Trigonal NiCu7 from first principles

The starting structure is that of Cu (P6_3/mmc), with 1/8 of the Cu replaced by Ni in one ordered arrangement.

How was it computed?
Our DFT code relaxed the cell in r2SCAN, with our DFT code's soft PAW datasets, plane waves to 500 eV, Gaussian smearing of 0.1 eV. That geometry also served for the hybrid HSE06 (our DFT code). A copy was also relaxed with PBEsol (our DFT code).

Computing times, on virtual CPUs of a shared AMD EPYC server
Method | k-points | One run
r2SCAN (our DFT code) | 19×19×3 | 94 s on 1 CPU
r2SCAN (VASP) | 19×19×3 | not given
PBEsol (our DFT code) | 19×19×3 | 59 s on 1 CPU
r2SCAN+rVV10 (our DFT code) | 19×19×3 | 68 s on 1 CPU
HSE06 (our DFT code) | 18×18×3 | 45 s on 16 CPUs
HISS (our DFT code) | 18×18×3 | 45 s on 16 CPUs
One run is the wall time to compute the 8-atom cell from scratch, at fixed geometry with those k-points, plus any analysis of its bands, orbitals and charges, which differs between methods.

The properties listed below are for a state with no moment on Ni. HSE06 tends to make a metal's bands too wide and its moments too large, so a GGA is often nearer to measurement. The density of states is a broadened average over interpolated bands, and can be 20% or more from the value at the Fermi level itself.

Where are the atoms?
data_NiCu7
_symmetry_space_group_name_H-M 'P-3m1'
_symmetry_Int_Tables_number 164
_cell_length_a 2.51
_cell_length_b 2.51
_cell_length_c 16.548
_cell_angle_alpha 90
_cell_angle_beta 90
_cell_angle_gamma 120
loop_
_atom_site_label
_atom_site_fract_x
_atom_site_fract_y
_atom_site_fract_z
Ni1 0 0 0.5
Cu1 0 0 0.2519
Cu2 0.6667 0.3333 0.126
Cu3 0 0 0
Cu4 0.3333 0.6667 0.3776

What does the calculation predict?
Formation energy (eV/atom): r2SCAN gives 0.015, PBEsol gives 0.006
Volume per atom (Å³): r2SCAN gives 11.28, PBEsol gives 11.17
Bulk modulus (GPa): PBEsol gives 176
Density of states at E_F (states/eV per atom): r2SCAN gives 0.40, HSE06 gives 0.29, PBEsol gives 0.42
Shear modulus (GPa): PBEsol gives 62
Debye temperature from elasticity (K): PBEsol gives 386

It has no band gap in r2SCAN, and the states at the Fermi level are mainly Ni d and Cu d. It has none in HSE06 or HISS either.

What is known of its stability?
At 0 K, PBEsol finds no imaginary vibration at the zone centre.